Relaxed structures: Ti3Se4

In Ti3Se4, one Ti atom in 12 was replaced by Zr, Mo or Hf. All runs used one cell of 28 atoms, in which the atoms and the lattice relaxed.

Zr substituting for Ti in Ti3Se4 (P63/m), 1 in 12, relaxed in r2SCAN:
28
Lattice="0 0 -7.2043 9.8944 -0.0231 0 -4.9271 -8.6415 0" pbc="T T T"
Se 1.715 -8.229 -6.304
Ti -0.745 -7.503 -6.304
Se -2.95 -5.987 -6.304
Ti 1.897 -5.56 -6.304
Ti -1.108 -4.209 -6.304
Se 1.281 -3.078 -6.304
Se 4.961 -2.895 -6.304
Se 3.22 -0.494 -4.576
Se 0.019 -5.735 -4.527
Se 3.701 -5.607 -4.505
Ti 6.068 -4.403 -4.521
Ti 3.089 -3.124 -4.515
Se 7.928 -2.644 -4.502
Ti 5.719 -1.161 -4.521
Se 1.773 -8.262 -2.702
Zr -0.791 -7.53 -2.702
Se -3.014 -5.957 -2.702
Ti 1.898 -5.576 -2.702
Ti -1.11 -4.214 -2.702
Se 1.289 -3.084 -2.702
Se 4.958 -2.884 -2.702
Se 0.019 -5.735 -0.876
Se 3.701 -5.607 -0.898
Ti 6.068 -4.403 -0.883
Ti 3.089 -3.124 -0.889
Se 7.928 -2.644 -0.901
Ti 5.719 -1.161 -0.882
Se 3.22 -0.494 -0.828

Zr substituting for Ti in Ti3Se4 (P63/m), 1 in 12, relaxed in PBEsol:
28
Lattice="0 0 -7.0395 9.7925 -0.0232 0 -4.8761 -8.5585 0" pbc="T T T"
Se 1.725 -8.121 -6.16
Ti -0.731 -7.453 -6.16
Se -2.912 -5.965 -6.16
Ti 1.889 -5.488 -6.16
Ti -1.119 -4.166 -6.16
Se 1.231 -3.036 -6.16
Se 4.911 -2.866 -6.16
Se 3.158 -0.522 -4.474
Se 0.018 -5.677 -4.424
Se 3.703 -5.565 -4.402
Ti 6.029 -4.361 -4.414
Ti 3.047 -3.114 -4.408
Se 7.838 -2.578 -4.398
Ti 5.649 -1.129 -4.415
Se 1.79 -8.155 -2.64
Zr -0.771 -7.479 -2.64
Se -2.979 -5.939 -2.64
Ti 1.888 -5.506 -2.64
Ti -1.121 -4.178 -2.64
Se 1.237 -3.044 -2.64
Se 4.908 -2.856 -2.64
Se 0.018 -5.677 -0.855
Se 3.703 -5.565 -0.878
Ti 6.029 -4.361 -0.866
Ti 3.047 -3.114 -0.871
Se 7.838 -2.578 -0.881
Ti 5.649 -1.129 -0.865
Se 3.158 -0.522 -0.805

Mo substituting for Ti in Ti3Se4 (P63/m), 1 in 12, relaxed in r2SCAN:
28
Lattice="0 0 -7.1653 9.8703 0.0936 0 -5.0161 -8.5659 0" pbc="T T T"
Se 1.621 -8.114 -6.27
Ti -0.847 -7.427 -6.27
Se -3.023 -5.964 -6.27
Ti 1.835 -5.464 -6.27
Ti -1.166 -4.197 -6.27
Se 1.204 -2.978 -6.27
Se 4.905 -2.742 -6.27
Se -0.022 -5.697 -4.491
Se 3.644 -5.49 -4.476
Ti 6.002 -4.297 -4.472
Ti 3.022 -3.015 -4.486
Se 7.838 -2.528 -4.474
Se 3.172 -0.35 -4.482
Ti 5.626 -0.969 -4.396
Se 1.772 -8.122 -2.687
Mo -0.709 -7.48 -2.687
Se -2.974 -5.973 -2.687
Ti 1.804 -5.478 -2.687
Ti -1.118 -4.22 -2.687
Se 1.217 -2.984 -2.687
Se 4.874 -2.778 -2.687
Ti 5.626 -0.969 -0.978
Se -0.022 -5.697 -0.883
Se 3.644 -5.49 -0.898
Ti 6.002 -4.297 -0.902
Ti 3.022 -3.015 -0.888
Se 7.838 -2.528 -0.9
Se 3.172 -0.35 -0.892

Mo substituting for Ti in Ti3Se4 (P63/m), 1 in 12, relaxed in PBEsol:
28
Lattice="0 0 -6.9869 9.7869 0.0729 0 -4.9566 -8.4719 0" pbc="T T T"
Se 1.65 -8.003 -6.114
Ti -0.804 -7.354 -6.114
Se -2.973 -5.946 -6.114
Ti 1.842 -5.394 -6.114
Ti -1.173 -4.151 -6.114
Se 1.164 -2.941 -6.114
Se 4.87 -2.738 -6.114
Se -0.012 -5.625 -4.375
Se 3.665 -5.459 -4.365
Ti 5.993 -4.266 -4.36
Ti 2.99 -3.018 -4.373
Se 7.774 -2.467 -4.365
Se 3.132 -0.386 -4.372
Ti 5.577 -0.986 -4.306
Se 1.76 -8.016 -2.62
Mo -0.706 -7.388 -2.62
Se -2.936 -5.956 -2.62
Ti 1.822 -5.402 -2.62
Ti -1.145 -4.166 -2.62
Se 1.173 -2.945 -2.62
Se 4.842 -2.772 -2.62
Se -0.012 -5.625 -0.865
Se 3.665 -5.459 -0.875
Ti 5.993 -4.266 -0.88
Ti 2.99 -3.018 -0.867
Se 7.774 -2.467 -0.876
Ti 5.577 -0.986 -0.934
Se 3.132 -0.386 -0.868

Hf substituting for Ti in Ti3Se4 (P63/m), 1 in 12, relaxed in r2SCAN:
28
Lattice="0 0 -7.1982 9.8958 -0.0209 0 -4.9297 -8.6193 0" pbc="T T T"
Se 1.718 -8.209 -6.298
Ti -0.74 -7.478 -6.298
Se -2.948 -5.98 -6.298
Ti 1.898 -5.55 -6.298
Ti -1.11 -4.2 -6.298
Se 1.281 -3.067 -6.298
Se 4.953 -2.891 -6.298
Se 3.222 -0.471 -4.554
Se 0.017 -5.723 -4.515
Se 3.703 -5.597 -4.5
Ti 6.073 -4.397 -4.518
Ti 3.087 -3.117 -4.504
Se 7.927 -2.63 -4.5
Ti 5.716 -1.164 -4.527
Se 1.744 -8.232 -2.699
Hf -0.792 -7.503 -2.699
Se -2.999 -5.961 -2.699
Ti 1.902 -5.549 -2.699
Ti -1.115 -4.198 -2.699
Se 1.283 -3.064 -2.699
Se 4.961 -2.881 -2.699
Se 0.017 -5.723 -0.883
Se 3.703 -5.597 -0.899
Ti 6.073 -4.397 -0.881
Ti 3.087 -3.117 -0.895
Se 7.927 -2.63 -0.898
Ti 5.716 -1.164 -0.872
Se 3.222 -0.471 -0.845

Hf substituting for Ti in Ti3Se4 (P63/m), 1 in 12, relaxed in PBEsol:
28
Lattice="0 0 -7.0341 9.793 -0.0198 0 -4.8793 -8.5405 0" pbc="T T T"
Se 1.727 -8.105 -6.155
Ti -0.727 -7.434 -6.155
Se -2.911 -5.96 -6.155
Ti 1.89 -5.478 -6.155
Ti -1.121 -4.159 -6.155
Se 1.23 -3.026 -6.155
Se 4.904 -2.862 -6.155
Se 3.157 -0.501 -4.456
Se 0.016 -5.668 -4.416
Se 3.703 -5.556 -4.397
Ti 6.031 -4.355 -4.411
Ti 3.044 -3.107 -4.4
Se 7.835 -2.566 -4.396
Ti 5.646 -1.129 -4.418
Se 1.766 -8.13 -2.638
Hf -0.771 -7.459 -2.638
Se -2.967 -5.942 -2.638
Ti 1.889 -5.483 -2.638
Ti -1.125 -4.164 -2.638
Se 1.231 -3.026 -2.638
Se 4.909 -2.852 -2.638
Se 0.016 -5.668 -0.86
Se 3.703 -5.556 -0.878
Ti 6.031 -4.355 -0.865
Ti 3.044 -3.107 -0.876
Se 7.835 -2.566 -0.88
Ti 5.646 -1.129 -0.858
Se 3.157 -0.501 -0.82
